Relaxed structures: Ca2Rh2As

In Ca2Rh2As, one As atom in 6 was replaced by P or Bi. All runs used one cell of 30 atoms, in which the atoms and the lattice relaxed.

Ca2Rh2As (P-1), relaxed in r2SCAN:
{"group": "P-1", "cell": {"a": 5.612, "b": 5.613, "c": 7.586, "alpha": 79.73, "beta": 79.71, "gamma": 60.32}, "sites": [["As", "2i", 0.3923, 0.6075, 0.25], ["Ca", "2i", 0.0155, 0.2824, 0.3514], ["Ca", "2i", 0.2826, 0.0155, 0.8513], ["Rh", "2i", 0.2388, 0.5082, 0.0028], ["Rh", "2i", 0.4919, 0.761, 0.4971]]}

Ca2Rh2As (P-1), relaxed in PBEsol:
{"group": "P-1", "cell": {"a": 5.563, "b": 5.563, "c": 7.543, "alpha": 79.78, "beta": 79.74, "gamma": 60.54}, "sites": [["As", "2i", 0.3916, 0.6081, 0.25], ["Ca", "2i", 0.0155, 0.2822, 0.3515], ["Ca", "2i", 0.2824, 0.0155, 0.8514], ["Rh", "2i", 0.2379, 0.5079, 0.0026], ["Rh", "2i", 0.4923, 0.7618, 0.4973]]}

P substituting for As in Ca2Rh2As (P-1), 1 in 6, relaxed in r2SCAN:
30
Lattice="3.3021 -2.8257 7.3766 -1.5517 5.648 7.3676 -9.7083 -0.0004 -0.0155" pbc="T T T"
Ca -8.499 0.76 1.068
P -5.24 0.492 1.837
Ca -1.981 0.751 2.59
Rh -6.78 0.763 3.531
Rh -4.403 -0.74 3.626
Rh -9.242 2.072 3.672
Ca 0.44 -0.743 4.803
Ca -4.408 2.067 4.751
As -6.026 -0.603 5.481
As -1.139 2.212 5.526
Ca -7.606 2.086 6.23
Ca -2.771 -0.749 6.285
Rh 2.069 -0.754 7.348
Rh -2.768 2.061 7.339
Rh -5.191 0.76 7.362
Rh -10.034 3.588 7.381
Rh -7.642 4.912 7.418
Rh -0.409 -2.059 7.511
Ca -0.323 0.752 8.468
Ca -5.19 3.552 8.455
As -6.798 0.616 9.193
As -1.937 3.422 9.217
Ca -3.537 0.751 9.948
Ca -8.419 3.558 9.964
Rh 1.312 0.757 11.046
Rh -3.548 3.589 11.04
Rh -1.112 2.065 11.099
Ca -5.971 2.087 12.147
As -2.733 2.231 12.933
Ca 0.518 2.073 13.66

P substituting for As in Ca2Rh2As (P-1), 1 in 6, relaxed in PBEsol:
30
Lattice="3.2668 -2.8109 7.3355 -1.536 5.6169 7.3262 -9.6061 -0.0002 -0.0146" pbc="T T T"
Ca -8.412 0.756 1.059
P -5.184 0.496 1.828
Ca -1.959 0.746 2.579
Rh -6.72 0.761 3.517
Rh -4.351 -0.738 3.608
Rh -9.136 2.058 3.649
Ca -4.364 2.056 4.722
Ca 0.435 -0.739 4.774
As -5.967 -0.605 5.45
As -1.127 2.192 5.494
Ca -7.527 2.073 6.199
Ca -2.741 -0.745 6.252
Rh 2.037 -0.753 7.31
Rh -5.132 0.757 7.318
Rh -2.748 2.049 7.3
Rh -9.922 3.568 7.337
Rh -7.566 4.884 7.377
Rh -0.392 -2.046 7.464
Ca -0.324 0.747 8.422
Ca -5.137 3.534 8.408
As -6.726 0.618 9.142
As -1.919 3.41 9.165
Ca -3.499 0.746 9.892
Ca -8.328 3.54 9.909
Rh 1.29 0.754 10.987
Rh -1.094 2.052 11.034
Rh -3.518 3.569 10.983
Ca -5.909 2.073 12.079
As -2.701 2.213 12.862
Ca 0.513 2.061 13.584

Bi substituting for As in Ca2Rh2As (P-1), 1 in 6, relaxed in r2SCAN:
30
Lattice="3.2847 -2.829 7.5002 -1.5948 5.653 7.5131 -9.76 -0.0006 0.0298" pbc="T T T"
Ca -8.576 0.74 1.146
Bi -5.284 0.782 1.89
Ca -1.988 0.756 2.652
Rh -9.37 2.052 3.838
Rh -4.447 -0.811 3.906
Rh -7.035 0.736 3.938
Ca 0.415 -0.784 4.84
Ca -4.469 2.089 4.938
As -1.236 2.236 5.638
As -6.049 -0.612 5.716
Ca -2.803 -0.751 6.363
Ca -7.71 2.05 6.457
Rh -0.232 -2.091 7.355
Rh -7.69 4.834 7.378
Rh 2.083 -0.772 7.484
Rh -2.832 2.069 7.503
Rh -5.235 0.764 7.584
Rh -10.134 3.578 7.556
Ca -0.358 0.799 8.609
Ca -5.242 3.601 8.622
As -6.87 0.582 9.423
As -1.993 3.431 9.383
Ca -3.655 0.789 10.184
Ca -8.472 3.587 10.172
Rh 1.251 0.764 11.227
Rh -3.623 3.575 11.23
Rh -1.157 2.059 11.261
Ca -6.062 2.045 12.399
As -2.776 2.196 13.083
Ca 0.5 2.057 13.869

Bi substituting for As in Ca2Rh2As (P-1), 1 in 6, relaxed in PBEsol:
30
Lattice="3.2489 -2.812 7.4568 -1.5815 5.6187 7.4712 -9.6607 0.0001 0.0329" pbc="T T T"
Ca -8.49 0.737 1.145
Bi -5.231 0.791 1.88
Ca -1.969 0.752 2.635
Rh -9.271 2.041 3.818
Rh -4.395 -0.805 3.878
Rh -6.965 0.732 3.919
Ca 0.407 -0.778 4.814
Ca -4.425 2.072 4.913
As -1.225 2.219 5.607
As -5.985 -0.616 5.686
Ca -2.775 -0.748 6.329
Ca -7.631 2.04 6.421
Rh -0.231 -2.081 7.313
Rh -7.625 4.807 7.345
Rh 2.054 -0.767 7.442
Rh -5.175 0.758 7.544
Rh -2.81 2.052 7.465
Rh -10.026 3.562 7.517
Ca -0.354 0.795 8.555
Ca -5.195 3.58 8.575
As -1.973 3.414 9.332
As -6.805 0.585 9.372
Ca -3.622 0.785 10.133
Ca -8.39 3.567 10.119
Rh 1.226 0.758 11.164
Rh -1.144 2.042 11.197
Rh -3.597 3.556 11.166
Ca -6.008 2.035 12.329
As -2.759 2.175 13.009
Ca 0.49 2.043 13.792
